Relaxed structures: CuAlTe2

In CuAlTe2, every Cu atom was replaced by Li, Ag or Au. Each began in the structure of CuAlTe2, and the atoms and the lattice relaxed within its symmetry.

CuAlTe2 (I-42d), relaxed in r2SCAN (our DFT code):
{"group": "I-42d", "cell": {"a": 6.042, "c": 12.008}, "sites": [["Al", "4b", 0, 0, 0.5], ["Cu", "4a", 0, 0, 0], ["Te", "8d", 0.2417, 0.75, 0.125]]}

CuAlTe2 (I-42d), relaxed in TM (VASP):
{"group": "I-42d", "cell": {"a": 5.989, "c": 11.899}, "sites": [["Al", "4b", 0, 0, 0.5], ["Cu", "4a", 0, 0, 0], ["Te", "8d", 0.2399, 0.75, 0.125]]}

LiAlTe2 (I-42d), relaxed in r2SCAN (our DFT code):
{"group": "I-42d", "cell": {"a": 6.389, "c": 11.828}, "sites": [["Al", "4b", 0, 0, 0.5], ["Li", "4a", 0, 0, 0], ["Te", "8d", 0.2308, 0.75, 0.625]]}

AgAlTe2 (I-42d), relaxed in TM (VASP):
{"group": "I-42d", "cell": {"a": 6.324, "c": 11.956}, "sites": [["Ag", "4a", 0, 0, 0], ["Al", "4b", 0, 0, 0.5], ["Te", "8d", 0.2302, 0.75, 0.625]]}

AuAlTe2 (I-42d), relaxed in r2SCAN (our DFT code):
{"group": "I-42d", "cell": {"a": 6.264, "c": 12.24}, "sites": [["Al", "4b", 0, 0, 0.5], ["Au", "4a", 0, 0, 0], ["Te", "8d", 0.2365, 0.75, 0.625]]}
